Crystal record: Ti2Br3Cl5 (P1)

This crystal was modelled from ZrCl4 (P2/c) by replacing Zr by Ti, then replacing 37.5% of the Cl by Br in an ordered pattern.

How was it computed?
PBE+D3(BJ): plane-wave DFT (VASP), gave the structure
HSE06: hybrid DFT (VASP), at the PBE+D3(BJ) geometry
PET-MAD-S 1.6+D3(BJ): machine-learned potential, relaxed for itself

Computing times, on virtual CPUs of a shared server
Method | k-points | One run
PBE+D3(BJ) (VASP) | 5×4×5 | not given
rSCAN (Quantum ESPRESSO) | 5×4×5 | 6.1 min on 8 CPUs
HSE06 (VASP) | 3×2×3 | not given
PET-MAD-S 1.6+D3(BJ) | n/a | under 1 s on 1 CPU
One run is the wall time to compute the 10-atom cell from scratch, at fixed geometry with those k-points, plus any analysis of its bands, orbitals and charges, which differs between methods.

The formation energy's elemental references include the Br2 molecule.

What does the calculation predict?
Method | Band gap (eV) | Formation energy (eV/atom) | Volume per atom (Å³) | Bulk modulus (GPa)
PBE+D3(BJ) | 1.98 | −1.556 | 26.65 | 13
HSE06 | 3.15 | n/a | n/a | n/a
PET-MAD-S 1.6+D3(BJ) | n/a | −1.759 | 26.78 | 13

In PBE+D3(BJ) the gap is indirect; the valence edge is mainly Br p and Cl p; the conduction edge is mainly Ti d.

What is known of its stability?
At 0 K, PBE+D3(BJ) finds no imaginary vibration at the zone centre.

Where are the atoms?
The crystal is triclinic (P1). Its primitive cell in JSON:
{"lattice_angstrom": [[1.9381, -5.9633, -0.0362], [0.0234, 0.0527, 7.4161], [-6.0184, -0.0225, -0.0195]], "species": ["Br", "Br", "Br", "Cl", "Cl", "Cl", "Cl", "Cl", "Ti", "Ti"], "fractional": [[0.7346, 0.3558, 0.016], [0.2473, 0.8919, 0.5021], [0.7464, 0.6354, 0.5208], [0.7872, 0.1001, 0.5049], [0.2418, 0.6526, 0.9785], [0.7817, 0.8942, 0.0059], [0.2382, 0.3577, 0.4668], [0.219, 0.1103, 0.9975], [0.0038, 0.8417, 0.7581], [0.0001, 0.1603, 0.2494]]}